Relaxed structures: Ti3AlC

The amount of As in Ti3AlC was varied, by putting it in place of one Al atom in cells of 35 and 20 atoms. In each cell the atoms and the lattice relaxed.

As substituting for Al in Ti3AlC (Pm-3m), 14.3% As, relaxed in r2SCAN:
35
Lattice="-4.167 -4.1664 -4.1666 0.0029 -4.1551 8.3189 -8.3202 -0.0025 4.1553" pbc="T T T"
Ti -6.193 -4.165 -2.102
C -2.083 -2.083 -2.083
Al -8.3 -4.163 0.001
Al -4.162 -4.154 0.019
Ti -6.244 -2.084 -0.006
Ti -2.105 -2.055 -0.006
As 0 0 0
Ti -4.162 -6.257 2.13
C -6.25 -6.239 2.066
Ti -10.431 -4.163 2.091
Ti -6.218 -4.161 2.136
Ti -2.082 -4.161 2.076
Ti -8.326 -2.104 2.103
C -6.237 -2.089 2.069
C -2.086 -2.086 2.083
Ti -4.159 -2.02 2.102
Ti -10.468 -6.271 4.148
Al -8.332 -4.188 4.15
Ti -6.231 -6.298 4.151
Al -4.152 -4.136 4.158
Ti -2.017 -2.053 4.16
Ti -6.253 -2.026 4.157
Ti -8.325 -6.304 6.205
C -10.398 -6.238 6.225
C -6.247 -6.235 6.238
Ti -4.159 -6.22 6.205
Ti -6.266 -4.163 6.171
Ti -2.053 -4.161 6.217
Ti -8.322 -2.067 6.177
C -6.234 -2.085 6.242
Ti -4.159 -2.079 6.237
Ti -10.379 -6.269 8.313
Al -8.323 -4.17 8.288
Al -4.184 -4.161 8.306
Ti -6.291 -4.159 10.41

As substituting for Al in Ti3AlC (Pm-3m), 14.3% As, relaxed in PBEsol:
35
Lattice="-4.1387 -4.1385 -4.1384 0.0024 -4.1281 8.2639 -8.265 -0.0023 4.1283" pbc="T T T"
Ti -6.143 -4.137 -2.097
C -2.069 -2.069 -2.069
Al -8.239 -4.135 0.006
Al -4.133 -4.123 0.025
Ti -6.202 -2.07 -0.005
Ti -2.084 -2.035 -0.005
As 0 0 0
C -6.21 -6.196 2.052
Ti -4.134 -6.224 2.125
Ti -10.37 -4.136 2.071
Ti -6.175 -4.134 2.129
Ti -2.068 -4.133 2.063
Ti -8.27 -2.084 2.097
C -6.194 -2.076 2.055
C -2.074 -2.073 2.071
Ti -4.131 -2 2.09
Ti -6.181 -6.263 4.124
Ti -10.405 -6.23 4.121
Al -8.281 -4.166 4.122
Al -4.12 -4.102 4.132
Ti -6.221 -2.006 4.13
Ti -1.996 -2.039 4.133
Ti -6.226 -4.135 6.125
Ti -8.267 -2.045 6.129
Ti -8.27 -6.269 6.164
C -10.328 -6.196 6.183
C -6.208 -6.193 6.199
Ti -4.131 -6.185 6.157
Ti -2.031 -4.133 6.183
C -6.192 -2.073 6.202
Ti -4.131 -2.065 6.196
Al -8.268 -4.146 8.229
Al -4.162 -4.134 8.248
Ti -10.317 -6.234 8.259
Ti -6.259 -4.132 10.351

As substituting for Al in Ti3AlC (Pm-3m), 14.3% As, relaxed in HSE06:
35
Lattice="-4.1449 -4.1439 -4.1439 0.0034 -4.1337 8.2743 -8.2767 -0.0019 4.1328" pbc="T T T"
Ti -6.146 -4.142 -2.099
C -2.072 -2.072 -2.072
Al -8.252 -4.139 0.003
Al -4.139 -4.132 0.023
Ti -6.211 -2.073 -0.006
Ti -2.102 -2.035 -0.007
As 0 0 0
C -6.22 -6.202 2.052
Ti -4.14 -6.23 2.142
Ti -10.385 -4.139 2.082
Ti -6.182 -4.139 2.14
Ti -2.071 -4.139 2.065
Ti -8.283 -2.094 2.108
C -6.201 -2.08 2.055
C -2.078 -2.077 2.075
Ti -4.137 -1.997 2.096
Ti -6.196 -6.281 4.128
Ti -10.427 -6.241 4.125
Al -8.29 -4.169 4.127
Al -4.128 -4.11 4.136
Ti -6.222 -1.998 4.135
Ti -1.991 -2.038 4.138
Ti -6.237 -4.141 6.123
Ti -8.278 -2.049 6.121
Ti -8.281 -6.283 6.167
C -10.34 -6.202 6.188
C -6.217 -6.199 6.208
Ti -4.135 -6.186 6.155
Ti -2.033 -4.14 6.181
C -6.199 -2.077 6.211
Ti -4.137 -2.068 6.204
Al -8.279 -4.148 8.24
Ti -10.316 -6.245 8.27
Al -4.166 -4.141 8.26
Ti -6.273 -4.137 10.362

As substituting for Al in Ti3AlC (Pm-3m), 25% As, relaxed in r2SCAN:
{"group": "I4/mmm", "cell": {"a": 8.302, "c": 8.319}, "sites": [["Al", "2a", 0, 0, 0], ["Al", "4c", 0, 0.5, 0], ["As", "2b", 0, 0, 0.5], ["C", "8f", 0.25, 0.25, 0.25], ["Ti", "8h", 0.2216, 0.2216, 0.5], ["Ti", "16n", 0, 0.253, 0.221]]}

As substituting for Al in Ti3AlC (Pm-3m), 25% As, relaxed in PBEsol:
{"group": "I4/mmm", "cell": {"a": 8.247, "c": 8.261}, "sites": [["Al", "2a", 0, 0, 0], ["Al", "4c", 0, 0.5, 0], ["As", "2b", 0, 0, 0.5], ["C", "8f", 0.25, 0.25, 0.25], ["Ti", "8h", 0.2221, 0.2221, 0.5], ["Ti", "16n", 0, 0.2525, 0.2228]]}

As substituting for Al in Ti3AlC (Pm-3m), 25% As, relaxed in HSE06:
{"group": "I4/mmm", "cell": {"a": 8.259, "c": 8.273}, "sites": [["Al", "2a", 0, 0, 0], ["Al", "4c", 0, 0.5, 0], ["As", "2b", 0, 0, 0.5], ["C", "8f", 0.25, 0.25, 0.25], ["Ti", "8h", 0.2207, 0.2207, 0.5], ["Ti", "16n", 0, 0.253, 0.2206]]}
